Relaxed structures: RhO2

One point defect at a time was put into RhO2: Rh vacancy; B interstitial; H interstitial. The perfect cell has 24 atoms. Its lattice was held, and the atoms relaxed.

A neutral Rh vacancy in RhO2 (P42/mnm), 24-atom cell, relaxed in PBEsol (VASP):
{"group": "Immm", "cell": {"a": 6.314, "b": 6.314, "c": 12.318}, "sites": [["O", "4g", 0, 0.3089, 0], ["O", "4h", 0, 0.3075, 0.5], ["O", "8l", 0, 0.3076, 0.2467], ["O", "8m", 0.1923, 0, 0.3743], ["O", "8m", 0.2036, 0, 0.1316], ["Rh", "2c", 0, 0, 0.5], ["Rh", "4i", 0, 0, 0.245], ["Rh", "4j", 0, 0.5, 0.1192], ["Rh", "4j", 0, 0.5, 0.3724]]}

A neutral B interstitial in RhO2 (P42/mnm), 24-atom cell, relaxed in PBEsol (VASP):
{"group": "I-4", "cell": {"a": 6.314, "c": 12.318}, "sites": [["B", "2a", 0, 0, 0], ["O", "8g", 0.0445, 0.7971, 0.0576], ["O", "8g", 0.0482, 0.7494, 0.3128], ["O", "8g", 0.0648, 0.748, 0.8104], ["O", "8g", 0.0663, 0.7489, 0.5632], ["Rh", "8g", 0.2326, 0.2424, 0.5658], ["Rh", "8g", 0.2406, 0.245, 0.8118]]}

A neutral H interstitial in RhO2 (P42/mnm), 24-atom cell, relaxed in PBEsol (VASP):
25
Lattice="-4.4646 4.4646 0 -4.4646 -4.4646 0 4.4646 0 6.159" pbc="T T T"
Rh -2.258 -2.224 1.525
O -3.545 -0.772 1.525
O -5.402 0.817 1.538
O -0.942 0.783 1.517
Rh -2.238 2.224 1.497
O -3.548 3.66 1.528
O -3.313 -2.942 3.065
O -1.362 -1.443 3.065
Rh -0.036 -0.051 3.065
Rh -4.419 0.092 3.065
O -3.129 1.482 3.065
H -0.279 2.292 3.065
O -1.113 2.91 3.065
O -0.938 -3.647 4.593
Rh -2.258 -2.224 4.606
O -3.545 -0.772 4.606
O 0.917 -0.804 4.603
O -0.942 0.783 4.614
Rh -2.238 2.224 4.634
O -1.323 -1.428 6.142
Rh -0.014 0.001 6.149
Rh 4.45 0.001 6.141
O 1.28 1.445 6.133
O -1.323 3.037 6.148
O 1.28 -3.02 6.157
